Relaxed structures: Y3Au2Ge4

Films of Y3Au2Ge4 were cut with (001) or (110) faces. Each has the bulk's composition, and bare surfaces. Indices refer to the conventional cell of the ordered crystal (C2/m). The in-plane lattice was held at the bulk's, and all atoms relaxed.

The (001) surface of Y3Au2Ge4 (C2/m), 16.0 Å film, relaxed in r2SCAN (VASP):
18
Lattice="5.8297 0.0215 0 -1.6545 4.0471 0 0 0 27.1167" pbc="T T F"
Ge 2.619 3.432 6.485
Y -0.547 2.138 6.922
Au 2.483 1.015 7.256
Ge 0.875 0.358 9.082
Y 2.151 3.241 9.536
Ge -0.659 2.092 9.991
Au 3.504 1.432 11.706
Y 0.758 0.31 12.175
Ge 2.207 3.264 12.825
Ge 0.388 2.52 14.292
Y 3.491 1.427 14.941
Au 0.745 0.305 15.411
Ge 3.254 3.692 17.126
Y 0.444 2.543 17.58
Ge 3.374 1.379 18.035
Au 1.766 0.722 19.861
Y 3.142 3.646 20.194
Ge -0.025 2.352 20.632

The (001) surface of Y3Au2Ge4 (C2/m), 16.0 Å film, relaxed in PBEsol (GPAW):
18
Lattice="5.7627 0 0 -1.6504 4.037 0 0 0 27.1167" pbc="T T F"
Ge 2.814 3.506 6.605
Y -0.342 2.216 6.998
Au 2.644 1.081 7.349
Ge 0.95 0.388 9.104
Y 2.201 3.256 9.61
Ge -0.56 2.127 10.038
Au 3.506 1.433 11.726
Y 0.784 0.32 12.18
Ge 2.214 3.261 12.872
Ge 0.329 2.49 14.245
Y 3.41 1.394 14.937
Au 0.688 0.281 15.39
Ge 3.103 3.624 17.079
Y 0.343 2.496 17.506
Ge 3.244 1.326 18.012
Au 1.55 0.634 19.768
Y 2.885 3.535 20.119
Ge -0.27 2.245 20.511

The (110) surface of Y3Au2Ge4 (C2/m), 8.0 Å film, relaxed in r2SCAN (VASP):
18
Lattice="8.3079 0.1101 0 -1.2498 5.6948 0 0 0 20.0645" pbc="T T F"
Ge -0.715 4.555 6.785
Au 5.268 5.512 6.822
Y 2.044 5.212 7.16
Ge 2.957 2.418 7.714
Ge 5.321 1.716 7.862
Y 0.131 1.781 8.082
Ge -0.132 4.599 9.229
Y 5.195 4.224 9.441
Au 2.224 3.824 9.79
Au 6.151 1.465 10.275
Y 3.181 1.065 10.623
Ge 0.2 0.58 10.836
Y -0.064 3.398 11.982
Ge 3.054 3.574 12.203
Ge 5.418 2.871 12.35
Y 5.082 5.772 12.905
Au 1.857 5.472 13.242
Ge 0.783 0.625 13.28

The (110) surface of Y3Au2Ge4 (C2/m), 8.0 Å film, relaxed in PBEsol (GPAW):
18
Lattice="8.2731 -0.0004 0 -1.3192 5.6096 0 0 0 20.0645" pbc="T T F"
Ge -0.819 4.422 6.815
Au 5.094 5.25 6.883
Y 1.943 5.093 7.201
Ge 2.934 2.364 7.702
Ge 5.345 1.712 7.773
Y 0.124 1.683 8.078
Ge -0.201 4.491 9.239
Y 5.108 4.087 9.502
Au 2.156 3.697 9.826
Au 6.117 1.389 10.238
Y 3.165 0.999 10.562
Ge 0.2 0.595 10.826
Y -0.125 3.403 11.986
Ge 2.927 3.374 12.291
Ge 5.339 2.722 12.363
Y 5.011 5.602 12.864
Ge 0.819 0.664 13.25
Au 1.859 5.445 13.182
